Relaxed structures: RhPd4Zn5

In RhPd4Zn5, every Rh atom was replaced by Ru, Ir or Pt. Each began in the structure of RhPd4Zn5, and the atoms and the lattice relaxed within its symmetry.

RuPd4Zn5 (P4/mmm), relaxed in PBEsol (VASP):
{"group": "P4/mmm", "cell": {"a": 3.029, "c": 14.831}, "sites": [["Pd", "2g", 0, 0, 0.2004], ["Pd", "2g", 0, 0, 0.4], ["Ru", "1a", 0, 0, 0], ["Zn", "1d", 0.5, 0.5, 0.5], ["Zn", "2h", 0.5, 0.5, 0.0974], ["Zn", "2h", 0.5, 0.5, 0.2989]]}

PtPd4Zn5 (P4/mmm), unstable to distortion according to a learned potential, relaxed in PBEsol (VASP):
{"group": "P4/mmm", "cell": {"a": 3.077, "c": 14.548}, "sites": [["Pd", "2g", 0, 0, 0.2006], ["Pd", "2g", 0, 0, 0.4002], ["Pt", "1a", 0, 0, 0], ["Zn", "1d", 0.5, 0.5, 0.5], ["Zn", "2h", 0.5, 0.5, 0.1008], ["Zn", "2h", 0.5, 0.5, 0.3003]]}
